Trigonal MnMoPAs from first principles

MnMoPAs was derived from MnVPAs (P3m1; itself made from CrAs by substitution) by replacing V by Mo.

The geometry is from PBEsol (VASP, 500 eV cutoff) under symmetry constraints. Single-point runs followed with r2SCAN+rVV10 (VASP). Values from the machine-learned potential MACE-MPA-0 follow a separate relaxation.

Computing times, on virtual CPUs of a shared server
Method | k-points | One run
PBEsol (VASP) | 14×14×7 | 2.7 min on 2 CPUs
r2SCAN+rVV10 (VASP) | 14×14×7 | 8.6 min on 2 CPUs
MACE-MPA-0 | n/a | under 1 s on 1 CPU
One run is the wall time to compute the 4-atom cell from scratch, at fixed geometry with those k-points, plus any analysis of its bands, orbitals and charges, which differs between methods.

A machine-learned potential finds that this structure, once disturbed, distorts and gains at least 56 meV per atom. The formation energy's elemental references include antiferromagnetic fcc Mn and orthorhombic P. Bulk MnMoPAs was computed with parallel spins. At its relaxed geometry under PBEsol, the lower of two antiparallel starts ends about 20 meV per magnetic atom lower, so the moment, gap and stability given are not the ground state's.

data_MnMoPAs
_symmetry_space_group_name_H-M 'P3m1'
_symmetry_Int_Tables_number 156
_cell_length_a 3.228
_cell_length_b 3.228
_cell_length_c 6.205
_cell_angle_alpha 90
_cell_angle_beta 90
_cell_angle_gamma 120
loop_
_atom_site_label
_atom_site_fract_x
_atom_site_fract_y
_atom_site_fract_z
P1 0.3333 0.6667 0.2698
Mo1 0 0 0.0151
Mn1 0 0 0.4832
As1 0.6667 0.3333 0.7319

Property | PBEsol | MACE-MPA-0 | r2SCAN+rVV10
Formation energy (eV/atom) | −0.447 | −0.404 | n/a
Spin moment per atom (μB) | 0.44 | n/a | 0.60
Volume per atom (Å³) | 14.00 | 14.21 | n/a
Bulk modulus (GPa) | n/a | 159 | n/a

It has no band gap in PBEsol, and the states at the Fermi level are mainly Mn d and Mo d.

At 0 K, MACE-MPA-0 finds it unstable, with imaginary vibration in a supercell of 16 atoms (down to 58i cm⁻¹).